Relaxed structures: Sr2HfSnO6

Biaxial strain was applied to Sr2HfSnO6 in the (001) plane. Positive strain is tensile. The atoms and the rest of the lattice relaxed, so that the only stress is the imposed one.

Sr2HfSnO6 (I4/m), -1% biaxial strain in the (001) plane, relaxed in PBEsol (GPAW):
{"group": "I4/m", "cell": {"a": 5.645, "c": 8.283}, "sites": [["Hf", "2b", 0, 0, 0.5], ["O", "4e", 0, 0, 0.2497], ["O", "8h", 0.1921, 0.3056, 0], ["Sn", "2a", 0, 0, 0], ["Sr", "4d", 0, 0.5, 0.25]]}

Sr2HfSnO6 (I4/m), -2% biaxial strain in the (001) plane, relaxed in PBEsol (GPAW):
{"group": "I4/m", "cell": {"a": 5.588, "c": 8.339}, "sites": [["Hf", "2b", 0, 0, 0.5], ["O", "4e", 0, 0, 0.2501], ["O", "8h", 0.1884, 0.3088, 0], ["Sn", "2a", 0, 0, 0], ["Sr", "4d", 0, 0.5, 0.25]]}

Sr2HfSnO6 (I4/m), -3% biaxial strain in the (001) plane, relaxed in PBEsol (GPAW):
{"group": "I4/m", "cell": {"a": 5.531, "c": 8.396}, "sites": [["Hf", "2b", 0, 0, 0.5], ["O", "4e", 0, 0, 0.2505], ["O", "8h", 0.1847, 0.3121, 0], ["Sn", "2a", 0, 0, 0], ["Sr", "4d", 0, 0.5, 0.25]]}

Sr2HfSnO6 (I4/m), -3% biaxial strain in the (001) plane, other dimensions held, relaxed in PBEsol (GPAW):
{"group": "I4/m", "cell": {"a": 5.531, "c": 8.232}, "sites": [["Hf", "2b", 0, 0, 0.5], ["O", "4e", 0, 0, 0.2497], ["O", "8h", 0.1859, 0.3111, 0], ["Sn", "2a", 0, 0, 0], ["Sr", "4d", 0, 0.5, 0.25]]}
